Relaxed structures: Sc2GaAlO6

One point defect at a time was put into Sc2GaAlO6: O vacancy (next to 2 Al and 1 Sc); Sc vacancy (6-fold site); H interstitial. The perfect cell has 30 atoms. Its lattice was held, and the atoms relaxed.

A neutral O vacancy (next to 2 Al and 1 Sc) in Sc2GaAlO6 (Cm), 30-atom cell, relaxed in r2SCAN:
29
Lattice="1.57 3.0553 -6.167 5.8907 -4.583 -0.2647 -5.8907 -4.583 0.2647" pbc="T T T"
O 3.719 -0.014 -5.577
Sc 5.452 -1.585 -5.385
O -2.102 -1.555 -5.337
O 3.706 -3.143 -5.211
Sc -0.289 -3.101 -5.103
O 0.886 -4.71 -4.973
Sc -0.405 -0.029 -5.008
O 0.845 -1.522 -4.708
O 0.818 1.515 -4.747
Sc 2.689 -4.561 -4.122
Sc 2.726 -1.582 -4.117
Sc -3.131 -3.092 -4.028
O -1.072 -6.028 -3.221
O -1.068 -3.112 -3.184
O 4.785 -4.495 -3.037
O 2.437 -3.056 -2.79
O -3.105 -1.603 -2.71
O -3.208 -4.59 -2.514
Al 4.985 -2.799 -2.3
Al -1.294 -1.689 -1.985
Al -1.275 -4.583 -1.922
O 0.783 -7.461 -1.406
O 0.505 -4.623 -1.397
O 0.483 -1.476 -1.305
Ga 1.469 -3.072 -1.204
Ga 1.978 -5.859 -1.141
Ga -4.311 -4.527 -0.98
O -1.712 -6.189 -0.914
O -1.733 -3.121 -0.816

A neutral O vacancy (next to 2 Al and 1 Sc) in Sc2GaAlO6 (Cm), 30-atom cell, relaxed in PBEsol:
29
Lattice="1.565 3.0512 -6.1586 5.8674 -4.5767 -0.2654 -5.8674 -4.5767 0.2654" pbc="T T T"
O 3.723 -0.016 -5.538
Sc 5.453 -1.587 -5.356
O -2.113 -1.527 -5.309
O 3.716 -3.123 -5.234
Sc -0.292 -3.104 -5.082
Sc -0.383 -0.041 -4.988
O 0.887 -4.69 -4.93
O 0.827 1.508 -4.766
O 0.855 -1.546 -4.682
Sc 2.709 -4.567 -4.146
Sc 2.738 -1.556 -4.142
Sc -3.117 -3.075 -4.017
O -1.073 -6.017 -3.211
O -1.078 -3.103 -3.181
O 4.787 -4.544 -3.103
O 2.627 -3.05 -2.749
O -3.119 -1.588 -2.693
O -3.214 -4.572 -2.528
Al 4.801 -2.836 -2.298
Al -1.278 -1.687 -1.982
Al -1.283 -4.567 -1.915
O 0.682 -7.467 -1.401
O 0.511 -4.583 -1.417
O 0.513 -1.5 -1.317
Ga 1.906 -5.89 -1.153
Ga 1.545 -3.073 -1.205
Ga -4.316 -4.507 -0.982
O -1.737 -6.125 -0.886
O -1.755 -3.101 -0.807

A neutral Sc vacancy (6-fold site) in Sc2GaAlO6 (Cm), 30-atom cell, spin-polarized, relaxed in r2SCAN:
29
Lattice="1.57 3.0553 -6.167 5.8907 -4.583 -0.2647 -5.8907 -4.583 0.2647" pbc="T T T"
O 3.831 -2.913 -5.636
O -2.012 -1.698 -5.478
O 3.664 0.013 -5.527
Sc 5.582 -1.687 -5.306
Sc -0.336 -3.119 -5.037
Sc -0.581 -0.092 -4.952
O 0.86 -1.564 -4.81
O 0.988 -4.687 -4.74
O 0.887 1.368 -4.742
Sc 2.764 -1.615 -4.218
Sc -3.133 -2.882 -3.961
O 4.797 -1.49 -3.455
O -1.105 -3.048 -3.199
O -1.062 0.023 -3.086
O 2.794 -6.271 -2.505
O -3.181 -4.56 -2.537
O 2.782 -2.798 -2.461
Al 4.647 -3.102 -2.214
Al -1.302 -4.563 -2.061
Al -1.275 -1.403 -1.921
O 0.501 -4.557 -1.472
O 0.552 -7.614 -1.404
O 0.506 -1.508 -1.432
Ga 1.522 -6.076 -1.172
Ga 1.487 -3.031 -1.131
Ga -4.334 -4.577 -1.038
O 4.263 -4.488 -1.043
O -1.668 -6.12 -0.893
O -1.718 -3.016 -0.87

A neutral Sc vacancy (6-fold site) in Sc2GaAlO6 (Cm), 30-atom cell, spin-polarized, relaxed in PBEsol:
29
Lattice="1.565 3.0512 -6.1586 5.8674 -4.5767 -0.2654 -5.8674 -4.5767 0.2654" pbc="T T T"
O 3.811 -2.902 -5.613
O -2.006 -1.698 -5.458
O 3.66 0.022 -5.5
Sc 5.573 -1.709 -5.271
Sc -0.289 -3.198 -5.019
Sc -0.569 -0.136 -4.968
O 0.935 -4.748 -4.805
O 0.853 -1.588 -4.781
O 0.887 1.326 -4.73
Sc 2.752 -1.598 -4.222
Sc -3.111 -2.855 -3.988
O 4.78 -1.487 -3.436
O -1.104 -3.01 -3.183
O -1.071 0.026 -3.074
O -3.168 -4.544 -2.556
O 2.771 -6.22 -2.529
O 2.767 -2.798 -2.483
Al 4.632 -3.051 -2.214
Al -1.308 -4.532 -2.021
Al -1.261 -1.454 -1.932
O 0.503 -4.533 -1.457
O 0.558 -7.599 -1.433
O 0.508 -1.493 -1.413
Ga 1.515 -6.058 -1.16
O 4.227 -4.466 -1.052
Ga 1.5 -3.016 -1.123
Ga -4.292 -4.559 -1.036
O -1.658 -6.072 -0.874
O -1.741 -3.005 -0.852

A neutral H interstitial in Sc2GaAlO6 (Cm), 30-atom cell, relaxed in r2SCAN:
31
Lattice="1.57 3.0553 -6.167 5.8907 -4.583 -0.2647 -5.8907 -4.583 0.2647" pbc="T T T"
O 3.786 -3.03 -5.568
O 3.777 -0.029 -5.572
O -2.114 -1.526 -5.312
Sc 5.535 -1.494 -5.153
Sc -0.265 -3.041 -5.031
Sc -0.281 0.035 -5.024
O 0.934 -4.598 -4.726
O 0.92 -1.504 -4.693
O 0.925 1.59 -4.726
Sc 2.833 -4.59 -4.178
Sc 2.786 -1.54 -4.178
Sc -3.064 -3.058 -3.943
O 4.784 -1.521 -3.359
O -1.089 -3.075 -3.153
O -1.099 0.005 -3.126
O 2.735 -6.099 -2.681
O 2.73 -3.085 -2.662
O -3.166 -4.578 -2.473
Al 4.614 -2.989 -2.194
Al -1.269 -1.619 -1.977
Al -1.288 -4.575 -1.857
O 0.554 -7.658 -1.397
O 0.545 -4.59 -1.402
O 0.556 -1.504 -1.401
Ga 1.562 -6.12 -1.207
Ga 1.546 -3.053 -1.204
Ga -4.236 -4.579 -0.97
O 4.368 -4.596 -1.038
O -1.703 -6.106 -0.808
O -1.681 -3.055 -0.816
H 5.288 -4.656 -0.731

A neutral H interstitial in Sc2GaAlO6 (Cm), 30-atom cell, relaxed in PBEsol:
31
Lattice="1.565 3.0512 -6.1586 5.8674 -4.5767 -0.2654 -5.8674 -4.5767 0.2654" pbc="T T T"
O 3.783 -3.025 -5.536
O 3.772 -0.032 -5.541
O -2.093 -1.525 -5.277
Sc 5.523 -1.475 -5.143
Sc -0.257 -3.021 -5.022
Sc -0.273 0.05 -5.014
O 0.935 -4.576 -4.727
O 0.922 -1.489 -4.694
O 0.928 1.6 -4.731
Sc 2.828 -4.586 -4.184
Sc 2.781 -1.544 -4.178
Sc -3.046 -3.057 -3.945
O -1.093 -6.095 -3.086
O -1.077 -3.077 -3.148
O -1.087 0.004 -3.124
O 2.714 -6.092 -2.712
O 2.711 -3.086 -2.688
O -3.164 -4.574 -2.503
Al 4.593 -2.994 -2.191
Al -1.271 -1.615 -1.982
Al -1.29 -4.57 -1.859
O 0.55 -7.65 -1.374
O 0.536 -4.584 -1.376
O 0.549 -1.498 -1.377
Ga 1.571 -6.113 -1.199
Ga 1.553 -3.047 -1.194
Ga -4.194 -4.571 -0.958
O 4.337 -4.599 -1.037
O -1.744 -6.1 -0.808
O -1.719 -3.052 -0.817
H 5.278 -4.694 -0.743
